Relaxed structures: Ru2PtAl3

The outermost plane of Al on both faces of a (101) film of Ru2PtAl3 was replaced by Si, Cu or Ge. The film has 24 atoms in its cell. They relaxed, at the in-plane lattice that an earlier step gave it.

A (101) film of Ru2PtAl3, about 11 Å thick ({310} on the underlying cubic axes), relaxed in PBEsol:
24
Lattice="9.394 0 0 0 3.0127 0 0 0 23.4629" pbc="T T F"
Ru 5.673 0 6.654
Al 0.811 1.506 6.717
Pt 8.363 0 7.482
Al 3.792 1.506 7.465
Ru 1.879 0 8.316
Al 6.434 1.506 8.436
Ru 4.629 0 9.383
Al 0.036 1.506 9.373
Pt 7.443 0 10.35
Al 2.758 1.506 10.319
Ru 0.875 0 11.216
Al 5.436 1.506 11.233
Ru 3.683 0 12.247
Al 8.516 1.506 12.23
Pt 6.509 0 13.113
Al 1.8 1.506 13.144
Ru 9.323 0 14.08
Al 4.522 1.506 14.09
Al 7.518 1.506 15.027
Ru 2.679 0 15.147
Pt 5.589 0 15.981
Al 0.766 1.506 15.998
Al 3.747 1.506 16.746
Ru 8.279 0 16.809

A (101) film of Ru2PtAl3, about 11 Å thick ({310} on the underlying cubic axes), relaxed in r2SCAN:
24
Lattice="9.394 0 0 0 3.0127 0 0 0 23.4629" pbc="T T F"
Ru 5.67 0 6.62
Al 0.808 1.506 6.709
Pt 8.362 0 7.462
Al 3.804 1.506 7.475
Ru 1.878 0 8.297
Al 6.42 1.506 8.412
Ru 4.633 0 9.385
Al 0.038 1.506 9.364
Pt 7.441 0 10.339
Al 2.76 1.506 10.316
Ru 0.876 0 11.209
Al 5.435 1.506 11.238
Al 8.517 1.506 12.225
Ru 3.682 0 12.254
Pt 6.511 0 13.124
Al 1.797 1.506 13.147
Ru 9.319 0 14.078
Al 4.52 1.506 14.099
Al 7.532 1.506 15.05
Ru 2.68 0 15.166
Pt 5.59 0 16.001
Al 0.754 1.506 15.988
Ru 8.282 0 16.843
Al 3.75 1.506 16.754

A (101) film of Ru2PtAl3, about 11 Å thick ({310} on the underlying cubic axes), with Si for the outermost Al, relaxed in PBEsol:
24
Lattice="9.394 0 0 0 3.0127 0 0 0 23.1554" pbc="T T F"
Ru 5.717 0 6.498
Si 0.813 1.506 6.65
Pt 8.417 0 7.292
Al 3.839 1.506 7.296
Ru 1.865 0 8.124
Al 6.444 1.506 8.28
Ru 4.622 0 9.226
Al 0.023 1.506 9.24
Pt 7.44 0 10.183
Al 2.764 1.506 10.171
Ru 0.881 0 11.056
Al 5.435 1.506 11.078
Ru 3.677 0 12.1
Al 8.517 1.506 12.078
Pt 6.512 0 12.972
Al 1.794 1.506 12.984
Ru 9.33 0 13.929
Al 4.535 1.506 13.915
Al 7.508 1.506 14.875
Ru 2.693 0 15.031
Pt 5.536 0 15.864
Al 0.719 1.506 15.859
Si 3.745 1.506 16.505
Ru 8.235 0 16.657

A (101) film of Ru2PtAl3, about 11 Å thick ({310} on the underlying cubic axes), with Si for the outermost Al, relaxed in r2SCAN:
24
Lattice="9.394 0 0 0 3.0127 0 0 0 23.1554" pbc="T T F"
Ru 5.713 0 6.464
Si 0.807 1.506 6.639
Pt 8.416 0 7.27
Al 3.858 1.506 7.311
Ru 1.861 0 8.103
Al 6.43 1.506 8.258
Ru 4.626 0 9.23
Al 0.025 1.506 9.229
Pt 7.439 0 10.172
Al 2.767 1.506 10.169
Ru 0.881 0 11.046
Al 5.434 1.506 11.084
Ru 3.677 0 12.109
Al 8.518 1.506 12.072
Pt 6.513 0 12.984
Al 1.791 1.506 12.986
Ru 9.326 0 13.926
Al 4.533 1.506 13.926
Al 7.522 1.506 14.897
Ru 2.697 0 15.053
Al 0.7 1.506 15.845
Pt 5.536 0 15.886
Si 3.751 1.506 16.516
Ru 8.239 0 16.692

A (101) film of Ru2PtAl3, about 11 Å thick ({310} on the underlying cubic axes), with Cu for the outermost Al, relaxed in PBEsol:
24
Lattice="9.394 0 0 0 3.0127 0 0 0 23.1554" pbc="T T F"
Ru 5.577 0 6.507
Cu 0.884 1.506 6.499
Al 3.724 1.506 7.326
Pt 8.364 0 7.37
Ru 1.886 0 8.221
Al 6.466 1.506 8.242
Ru 4.636 0 9.235
Al 0.029 1.506 9.159
Pt 7.432 0 10.204
Al 2.77 1.506 10.195
Ru 0.866 0 11.048
Al 5.442 1.506 11.087
Ru 3.692 0 12.107
Al 8.51 1.506 12.068
Pt 6.52 0 12.952
Al 1.788 1.506 12.96
Ru 9.316 0 13.92
Al 4.529 1.506 13.997
Ru 2.672 0 14.935
Al 7.486 1.506 14.914
Pt 5.588 0 15.786
Al 0.834 1.506 15.829
Ru 8.375 0 16.648
Cu 3.674 1.506 16.656

A (101) film of Ru2PtAl3, about 11 Å thick ({310} on the underlying cubic axes), with Cu for the outermost Al, relaxed in r2SCAN:
24
Lattice="9.394 0 0 0 3.0127 0 0 0 23.1554" pbc="T T F"
Ru 5.574 0 6.464
Cu 0.877 1.506 6.467
Pt 8.355 0 7.354
Al 3.753 1.506 7.352
Ru 1.884 0 8.19
Al 6.446 1.506 8.215
Al 0.031 1.506 9.147
Ru 4.642 0 9.246
Pt 7.429 0 10.194
Al 2.773 1.506 10.191
Ru 0.87 0 11.036
Al 5.438 1.506 11.098
Ru 3.688 0 12.12
Al 8.514 1.506 12.057
Pt 6.523 0 12.962
Al 1.785 1.506 12.965
Ru 9.31 0 13.909
Al 4.527 1.506 14.008
Al 7.506 1.506 14.94
Ru 2.674 0 14.966
Pt 5.597 0 15.802
Al 0.805 1.506 15.803
Ru 8.378 0 16.691
Cu 3.681 1.506 16.688

A (101) film of Ru2PtAl3, about 11 Å thick ({310} on the underlying cubic axes), with Ge for the outermost Al, relaxed in PBEsol:
24
Lattice="9.394 0 0 0 3.0127 0 0 0 23.1554" pbc="T T F"
Ge 0.862 1.506 6.417
Ru 5.688 0 6.517
Al 3.827 1.506 7.327
Pt 8.382 0 7.37
Ru 1.884 0 8.141
Al 6.452 1.506 8.288
Ru 4.634 0 9.241
Al 0.049 1.506 9.202
Pt 7.445 0 10.198
Al 2.761 1.506 10.164
Ru 0.881 0 11.053
Al 5.438 1.506 11.089
Ru 3.677 0 12.103
Al 8.514 1.506 12.066
Pt 6.507 0 12.957
Al 1.797 1.506 12.991
Ru 9.318 0 13.915
Al 4.509 1.506 13.953
Al 7.5 1.506 14.867
Ru 2.674 0 15.015
Pt 5.57 0 15.785
Al 0.731 1.506 15.828
Ru 8.264 0 16.639
Ge 3.696 1.506 16.738

A (101) film of Ru2PtAl3, about 11 Å thick ({310} on the underlying cubic axes), with Ge for the outermost Al, relaxed in r2SCAN:
24
Lattice="9.394 0 0 0 3.0127 0 0 0 23.1554" pbc="T T F"
Ge 0.854 1.506 6.399
Ru 5.678 0 6.484
Al 3.845 1.506 7.348
Pt 8.378 0 7.35
Ru 1.881 0 8.116
Al 6.438 1.506 8.266
Ru 4.637 0 9.248
Al 0.05 1.506 9.191
Pt 7.442 0 10.188
Al 2.763 1.506 10.161
Ru 0.882 0 11.042
Al 5.437 1.506 11.098
Ru 3.676 0 12.113
Al 8.515 1.506 12.057
Pt 6.51 0 12.967
Al 1.795 1.506 12.995
Ru 9.315 0 13.907
Al 4.508 1.506 13.965
Al 7.514 1.506 14.889
Ru 2.677 0 15.04
Pt 5.574 0 15.805
Al 0.713 1.506 15.808
Ru 8.274 0 16.671
Ge 3.704 1.506 16.757
